Relaxed structures: InGa3AlAs2Sb3

Hydrostatic pressure was applied to InGa3AlAs2Sb3. The atoms and the lattice relaxed at each pressure.

InGa3AlAs2Sb3 (Cm), relaxed in HSE06:
{"group": "Cm", "cell": {"a": 14.105, "b": 4.265, "c": 10.481, "beta": 119.33}, "sites": [["Al", "2a", 0.315, 0.5, 0.2176], ["As", "2a", 0.1974, 0, 0.5492], ["As", "2a", 0.4038, 0, 0.3511], ["Ga", "2a", 0.1004, 0.5, 0.4201], ["Ga", "2a", 0.1975, 0, 0.7854], ["Ga", "2a", 0.3845, 0, 0.5764], ["In", "2a", 0.0037, 0, 0.9992], ["Sb", "2a", 0.1154, 0.5, 0.1782], ["Sb", "2a", 0.2905, 0.5, 0.9477], ["Sb", "2a", 0.4917, 0.5, 0.7251]]}

InGa3AlAs2Sb3 (Cm), at 1.5 GPa, relaxed in HSE06:
{"group": "Cm", "cell": {"a": 13.986, "b": 4.229, "c": 10.398, "beta": 119.33}, "sites": [["Al", "2a", 0.1846, 0, 0.7822], ["As", "2a", 0.0961, 0.5, 0.6491], ["As", "2a", 0.3027, 0.5, 0.4508], ["Ga", "2a", 0.1159, 0.5, 0.4243], ["Ga", "2a", 0.3024, 0.5, 0.2145], ["Ga", "2a", 0.3995, 0, 0.5793], ["In", "2a", 0.4962, 0.5, 0.0011], ["Sb", "2a", 0.0085, 0, 0.2754], ["Sb", "2a", 0.2097, 0, 0.0522], ["Sb", "2a", 0.3844, 0, 0.8211]]}

InGa3AlAs2Sb3 (Cm), at 1.5 GPa, relaxed in PBEsol:
{"group": "Cm", "cell": {"a": 13.916, "b": 4.219, "c": 10.35, "beta": 119.4}, "sites": [["Al", "2a", 0.316, 0.5, 0.2184], ["As", "2a", 0.1973, 0, 0.5488], ["As", "2a", 0.4041, 0, 0.3513], ["Ga", "2a", 0.1007, 0.5, 0.4219], ["Ga", "2a", 0.1978, 0, 0.785], ["Ga", "2a", 0.3837, 0, 0.5753], ["In", "2a", 0.0039, 0, 0.9987], ["Sb", "2a", 0.1157, 0.5, 0.1798], ["Sb", "2a", 0.2896, 0.5, 0.9472], ["Sb", "2a", 0.4914, 0.5, 0.7237]]}

InGa3AlAs2Sb3 (Cm), at 1.5 GPa, relaxed in r2SCAN:
{"group": "Cm", "cell": {"a": 13.971, "b": 4.23, "c": 10.39, "beta": 119.36}, "sites": [["Al", "2a", 0.3159, 0.5, 0.2183], ["As", "2a", 0.1974, 0, 0.5492], ["As", "2a", 0.4042, 0, 0.3512], ["Ga", "2a", 0.1007, 0.5, 0.4213], ["Ga", "2a", 0.1975, 0, 0.7849], ["Ga", "2a", 0.3839, 0, 0.5754], ["In", "2a", 0.0037, 0, 0.9988], ["Sb", "2a", 0.1159, 0.5, 0.1797], ["Sb", "2a", 0.2896, 0.5, 0.9473], ["Sb", "2a", 0.4912, 0.5, 0.7238]]}

InGa3AlAs2Sb3 (Cm), at 3 GPa, relaxed in HSE06:
{"group": "Cm", "cell": {"a": 13.879, "b": 4.198, "c": 10.324, "beta": 119.33}, "sites": [["Al", "2a", 0.3156, 0.5, 0.2179], ["As", "2a", 0.1973, 0, 0.5492], ["As", "2a", 0.4039, 0, 0.3506], ["Ga", "2a", 0.1005, 0.5, 0.4213], ["Ga", "2a", 0.1977, 0, 0.7855], ["Ga", "2a", 0.3837, 0, 0.5752], ["In", "2a", 0.0039, 0, 0.9986], ["Sb", "2a", 0.1158, 0.5, 0.1795], ["Sb", "2a", 0.2901, 0.5, 0.948], ["Sb", "2a", 0.4914, 0.5, 0.7241]]}

InGa3AlAs2Sb3 (Cm), at 3 GPa, relaxed in PBEsol:
{"group": "Cm", "cell": {"a": 13.805, "b": 4.187, "c": 10.274, "beta": 119.4}, "sites": [["Al", "2a", 0.3162, 0.5, 0.2185], ["As", "2a", 0.1972, 0, 0.5487], ["As", "2a", 0.4041, 0, 0.351], ["Ga", "2a", 0.1007, 0.5, 0.4225], ["Ga", "2a", 0.1979, 0, 0.785], ["Ga", "2a", 0.3833, 0, 0.5747], ["In", "2a", 0.004, 0, 0.9984], ["Sb", "2a", 0.1159, 0.5, 0.1805], ["Sb", "2a", 0.2894, 0.5, 0.9474], ["Sb", "2a", 0.4912, 0.5, 0.7232]]}

InGa3AlAs2Sb3 (Cm), at 3 GPa, relaxed in r2SCAN:
{"group": "Cm", "cell": {"a": 13.864, "b": 4.198, "c": 10.316, "beta": 119.36}, "sites": [["Al", "2a", 0.3162, 0.5, 0.2185], ["As", "2a", 0.1973, 0, 0.5492], ["As", "2a", 0.4042, 0, 0.3509], ["Ga", "2a", 0.1008, 0.5, 0.4219], ["Ga", "2a", 0.1976, 0, 0.785], ["Ga", "2a", 0.3835, 0, 0.5748], ["In", "2a", 0.0038, 0, 0.9985], ["Sb", "2a", 0.1161, 0.5, 0.1803], ["Sb", "2a", 0.2894, 0.5, 0.9475], ["Sb", "2a", 0.4911, 0.5, 0.7234]]}

InGa3AlAs2Sb3 (Cm), at 4.5 GPa, relaxed in HSE06:
{"group": "Cm", "cell": {"a": 13.781, "b": 4.17, "c": 10.256, "beta": 119.33}, "sites": [["Al", "2a", 0.3158, 0.5, 0.218], ["As", "2a", 0.1972, 0, 0.5492], ["As", "2a", 0.4039, 0, 0.3504], ["Ga", "2a", 0.1006, 0.5, 0.4219], ["Ga", "2a", 0.1979, 0, 0.7856], ["Ga", "2a", 0.3834, 0, 0.5746], ["In", "2a", 0.004, 0, 0.9984], ["Sb", "2a", 0.116, 0.5, 0.1801], ["Sb", "2a", 0.29, 0.5, 0.9481], ["Sb", "2a", 0.4913, 0.5, 0.7237]]}

InGa3AlAs2Sb3 (Cm), at 4.5 GPa, relaxed in PBEsol:
{"group": "Cm", "cell": {"a": 13.705, "b": 4.158, "c": 10.205, "beta": 119.4}, "sites": [["Al", "2a", 0.3164, 0.5, 0.2186], ["As", "2a", 0.1972, 0, 0.5487], ["As", "2a", 0.4041, 0, 0.3506], ["Ga", "2a", 0.1008, 0.5, 0.4232], ["Ga", "2a", 0.1981, 0, 0.7851], ["Ga", "2a", 0.383, 0, 0.5741], ["In", "2a", 0.0041, 0, 0.9982], ["Sb", "2a", 0.116, 0.5, 0.1811], ["Sb", "2a", 0.2892, 0.5, 0.9476], ["Sb", "2a", 0.4911, 0.5, 0.7228]]}

InGa3AlAs2Sb3 (Cm), at 4.5 GPa, relaxed in r2SCAN:
{"group": "Cm", "cell": {"a": 13.766, "b": 4.17, "c": 10.249, "beta": 119.36}, "sites": [["Al", "2a", 0.3164, 0.5, 0.2186], ["As", "2a", 0.1973, 0, 0.5492], ["As", "2a", 0.4042, 0, 0.3507], ["Ga", "2a", 0.1008, 0.5, 0.4225], ["Ga", "2a", 0.1977, 0, 0.7851], ["Ga", "2a", 0.3832, 0, 0.5743], ["In", "2a", 0.0039, 0, 0.9983], ["Sb", "2a", 0.1163, 0.5, 0.1808], ["Sb", "2a", 0.2893, 0.5, 0.9476], ["Sb", "2a", 0.491, 0.5, 0.723]]}

InGa3AlAs2Sb3 (Cm), at 6 GPa, relaxed in HSE06:
{"group": "Cm", "cell": {"a": 13.692, "b": 4.144, "c": 10.195, "beta": 119.33}, "sites": [["Al", "2a", 0.316, 0.5, 0.2181], ["As", "2a", 0.1972, 0, 0.5492], ["As", "2a", 0.4038, 0, 0.3501], ["Ga", "2a", 0.1006, 0.5, 0.4224], ["Ga", "2a", 0.198, 0, 0.7857], ["Ga", "2a", 0.3831, 0, 0.574], ["In", "2a", 0.0041, 0, 0.9982], ["Sb", "2a", 0.1161, 0.5, 0.1806], ["Sb", "2a", 0.2898, 0.5, 0.9483], ["Sb", "2a", 0.4912, 0.5, 0.7233]]}

InGa3AlAs2Sb3 (Cm), at 6 GPa, relaxed in PBEsol:
{"group": "Cm", "cell": {"a": 13.613, "b": 4.133, "c": 10.143, "beta": 119.42}, "sites": [["Al", "2a", 0.3166, 0.5, 0.2187], ["As", "2a", 0.1971, 0, 0.5487], ["As", "2a", 0.404, 0, 0.3503], ["Ga", "2a", 0.1008, 0.5, 0.4238], ["Ga", "2a", 0.1983, 0, 0.7852], ["Ga", "2a", 0.3827, 0, 0.5735], ["In", "2a", 0.0043, 0, 0.9979], ["Sb", "2a", 0.1161, 0.5, 0.1818], ["Sb", "2a", 0.2891, 0.5, 0.9477], ["Sb", "2a", 0.491, 0.5, 0.7223]]}

InGa3AlAs2Sb3 (Cm), at 6 GPa, relaxed in r2SCAN:
{"group": "Cm", "cell": {"a": 13.676, "b": 4.143, "c": 10.188, "beta": 119.35}, "sites": [["Al", "2a", 0.1834, 0, 0.7814], ["As", "2a", 0.0958, 0.5, 0.6496], ["As", "2a", 0.3027, 0.5, 0.4508], ["Ga", "2a", 0.1171, 0.5, 0.4263], ["Ga", "2a", 0.3022, 0.5, 0.2149], ["Ga", "2a", 0.3991, 0, 0.577], ["In", "2a", 0.496, 0.5, 0.0019], ["Sb", "2a", 0.0091, 0, 0.2774], ["Sb", "2a", 0.2109, 0, 0.0523], ["Sb", "2a", 0.3836, 0, 0.8186]]}
